Relaxed structures: CuGeO3

In CuGeO3, one Ge atom in 6 was replaced by Cr, Fe or Nb. All runs used one cell of 30 atoms, in which the atoms and the lattice relaxed.

Cr substituting for Ge in CuGeO3 (Pmma), 1 in 6, spin-polarized, not the ground state, relaxed in r2SCAN+rVV10:
30
Lattice="0 2.9458 4.8161 0 -5.8923 4.8165 8.1709 0 0" pbc="T T T"
O 6.128 0.002 1.719
Ge 2.043 -1.471 2.108
Ge 6.128 -1.474 2.712
Ge 6.128 1.472 2.719
O 2.043 -2.946 3.096
O 2.043 -0.038 3.138
O 4.712 -4.418 3.735
O 7.545 -4.418 3.735
O 4.71 -1.476 3.728
O 7.546 -1.476 3.728
O 4.699 1.474 3.718
O 7.557 1.474 3.718
Cu 0.007 -2.945 4.812
Cu 4.079 -2.945 4.812
Cu 0.022 -0.002 4.803
Cu 4.063 -0.002 4.803
O 0.658 -4.418 5.887
O 3.427 -4.418 5.887
O 0.624 -1.476 5.903
O 3.462 -1.476 5.903
O 0.627 1.475 5.897
O 3.459 1.475 5.897
O 6.128 -2.947 6.537
O 6.128 -0.002 6.535
Cr 2.043 -4.419 6.944
Ge 2.043 -1.476 6.926
Ge 6.128 -1.473 7.531
O 2.043 -2.908 7.959
Cu 0.022 -2.946 9.618
Cu 4.063 -2.946 9.618

Cr substituting for Ge in CuGeO3 (Pmma), 1 in 6, spin-polarized, not the ground state, relaxed in rVV10 (doubtful):
30
Lattice="0 3.0144 4.8961 0 -6.0304 4.897 8.3767 0 0" pbc="T T T"
O 6.282 0.004 1.738
Ge 2.094 -1.516 2.116
Ge 6.282 -1.5 2.767
Ge 6.282 1.5 2.778
O 2.094 -3.016 3.145
O 2.094 0.001 3.114
O 4.819 -1.495 3.784
O 7.746 -1.495 3.784
O 4.815 1.494 3.783
O 7.75 1.494 3.783
O 4.828 -4.522 3.853
O 7.737 -4.522 3.853
Cu 0.001 -2.996 4.893
Cu 4.188 -2.996 4.893
Cu 0.003 -0.002 4.888
Cu 4.185 -0.002 4.888
Cu 0.007 2.997 4.89
Cu 4.182 2.997 4.89
O 0.681 -4.522 6.014
O 3.508 -4.522 6.014
O 0.632 -1.504 5.992
O 3.557 -1.504 5.992
O 0.638 1.501 5.981
O 3.55 1.501 5.981
O 6.282 -3.009 6.679
O 6.282 -0.011 6.675
Cr 2.094 -4.522 6.989
Ge 2.094 -1.501 7.013
Ge 6.282 -1.508 7.706
O 2.094 -3.015 8.017

Fe substituting for Ge in CuGeO3 (Pmma), 1 in 6, spin-polarized, not the ground state, relaxed in r2SCAN+rVV10:
30
Lattice="0 2.939 4.8033 0 -5.8835 4.8066 8.1718 0 0" pbc="T T T"
O 6.129 -0.007 1.725
Ge 2.043 -1.456 2.118
Ge 6.129 -1.476 2.708
Ge 6.129 1.471 2.703
O 2.043 -2.942 3.071
O 2.043 -0.108 3.215
O 4.709 -4.404 3.703
O 7.548 -4.404 3.703
O 4.712 -1.486 3.735
O 7.546 -1.486 3.735
O 4.708 1.476 3.727
O 7.55 1.476 3.727
Cu 0.013 -2.955 4.799
Cu 4.073 -2.955 4.799
Cu 0.058 -0.003 4.77
Cu 4.028 -0.003 4.77
O 0.576 -4.41 5.849
O 3.51 -4.41 5.849
O 0.631 -1.486 5.868
O 3.455 -1.486 5.868
O 0.634 1.48 5.862
O 3.452 1.48 5.862
O 6.129 -2.946 6.509
O 6.129 0.005 6.501
Ge 2.043 -1.492 6.924
Fe 2.043 -4.414 6.998
Ge 6.129 -1.469 7.486
O 2.043 -2.841 8.018
Cu 0.043 -2.929 9.579
Cu 4.043 -2.929 9.579

Fe substituting for Ge in CuGeO3 (Pmma), 1 in 6, spin-polarized, not the ground state, relaxed in rVV10 (doubtful):
30
Lattice="0 3.0147 4.8786 0 -6.0234 4.8749 8.3341 0 0" pbc="T T T"
O 6.251 0.008 1.746
Ge 2.084 -1.496 2.148
Ge 6.251 -1.496 2.774
Ge 6.251 1.51 2.76
O 2.084 -3.012 3.129
O 2.084 -0.058 3.21
O 4.795 -4.526 3.804
O 7.706 -4.526 3.804
O 4.796 -1.498 3.805
O 7.705 -1.498 3.805
O 4.772 1.509 3.758
O 7.729 1.509 3.758
Cu 0.037 -3.018 4.869
Cu 4.13 -3.018 4.869
Cu 0.04 0.014 4.866
Cu 4.127 0.014 4.866
O 0.72 -4.524 5.878
O 3.447 -4.524 5.878
O 0.635 -1.504 5.961
O 3.532 -1.504 5.961
O 0.63 1.524 5.973
O 3.537 1.524 5.973
O 6.251 -3.009 6.624
O 6.251 0.008 6.64
Fe 2.084 -4.533 7.03
Ge 2.084 -1.518 7.019
Ge 6.251 -1.503 7.641
O 2.084 -2.952 8.083
Cu 0.058 -3.022 9.714
Cu 4.109 -3.022 9.714

Nb substituting for Ge in CuGeO3 (Pmma), 1 in 6, spin-polarized, not the ground state, relaxed in r2SCAN+rVV10:
30
Lattice="0 3.0052 4.93 0 -6.0121 4.9311 7.8914 0 0" pbc="T T T"
O 5.919 0.001 1.761
Ge 1.973 -1.568 2.123
Ge 5.919 -1.503 2.746
Ge 5.919 1.494 2.752
O 1.973 -3.007 3.144
O 1.973 -0.17 3.22
O 4.466 1.479 3.744
O 7.371 1.479 3.744
O 4.521 -4.498 3.819
O 7.316 -4.498 3.819
O 4.517 -1.493 3.785
O 7.32 -1.493 3.785
Cu 3.964 -2.987 4.901
Cu 7.873 -2.987 4.901
Cu 3.987 -0.02 4.938
Cu 7.851 -0.02 4.938
O 0.568 1.494 6.019
O 3.378 1.494 6.019
O 0.593 -4.484 6.072
O 3.353 -4.484 6.072
O 0.556 -1.515 6.052
O 3.389 -1.515 6.052
O 5.919 -3.008 6.732
O 5.919 -0.004 6.71
Ge 1.973 -1.45 7.068
Nb 1.973 -4.504 7.263
Ge 5.919 -1.498 7.7
O 1.973 -2.838 8.182
Cu 3.993 -3.005 9.858
Cu 7.844 -3.005 9.858

Nb substituting for Ge in CuGeO3 (Pmma), 1 in 6, spin-polarized, not the ground state, relaxed in rVV10:
30
Lattice="0 3.0649 5.0209 0 -6.1299 5.0209 8.068 0 0" pbc="T T T"
O 6.051 0.002 1.809
Ge 2.017 -1.595 2.145
Ge 6.051 -1.532 2.819
Ge 6.051 1.527 2.822
O 2.017 -3.065 3.185
O 2.017 -0.156 3.246
O 4.559 1.515 3.823
O 7.543 1.515 3.823
O 4.614 -4.592 3.902
O 7.488 -4.592 3.902
O 4.605 -1.521 3.863
O 7.497 -1.521 3.863
Cu 4.056 -3.047 4.994
Cu 8.046 -3.047 4.994
Cu 4.079 -0.016 5.032
Cu 8.023 -0.016 5.032
Cu 4.084 3.063 5.021
Cu 8.018 3.063 5.021
O 0.571 1.527 6.126
O 3.463 1.527 6.126
O 0.609 -4.579 6.176
O 3.425 -4.579 6.176
O 0.557 -1.542 6.158
O 3.477 -1.542 6.158
O 6.051 -3.066 6.864
O 6.051 -0.004 6.851
Ge 2.017 -1.477 7.175
Nb 2.017 -4.593 7.367
Ge 6.051 -1.529 7.862
O 2.017 -2.908 8.294
